Crystal record: TlNbGe2 (P63mc)

This crystal was derived from InVGe2 (P63mc; itself made from SiC by substitution) by replacing V by Nb, then replacing In by Tl.

How was it computed?
VASP relaxed the cell in PBE, with PBE PAW potentials (Ge_d, Nb_sv, Tl_d), a 500 eV cutoff, Gaussian smearing of 0.1 eV. A copy was also relaxed with the machine-learned potential PET-MAD-S 1.6.

Computing times, on virtual CPUs of a shared server
Method | k-points | One run
PBE (VASP) | 12×12×2 | 2.9 min on 2 CPUs
r2SCAN (VASP) | 12×12×2 | 6.3 min on 4 CPUs
PET-MAD-S 1.6 | n/a | under 1 s on 1 CPU
One run is the wall time to compute the 8-atom cell from scratch, at fixed geometry with those k-points, plus any analysis of its bands, orbitals and charges, which differs between methods.

A machine-learned potential finds that this structure, once disturbed, distorts and gains at least 31 meV per atom. The density of states is a broadened average over interpolated bands, and can be 20% or more from the value at the Fermi level itself.

Where are the atoms?
The crystal is hexagonal (P63mc). Its primitive cell in extended XYZ format, in Å:
8
Lattice="3.492 0 0 -1.746 3.0242 0 0 0 16.6414" pbc="T T T"
Nb 1.746 1.008 0.13
Nb 0 2.016 8.45
Ge 1.746 1.008 13.524
Ge 0 2.016 5.204
Ge 0 0 6.81
Ge 0 0 15.13
Tl 0 0 10.755
Tl 0 0 2.435

What is known of its stability?
At 0 K, PET-MAD-S 1.6 finds it unstable, with imaginary vibration at the zone centre (down to 31i cm⁻¹). In PBE it is unstable against its elements.

What does the calculation predict?
Method | Formation energy (eV/atom) | Volume per atom (Å³) | Density of states at E_F (states/eV per atom)
PBE | 0.292 | 21.97 | 0.48
PET-MAD-S 1.6 | 0.372 | 21.36 | n/a

It has no band gap in PBE.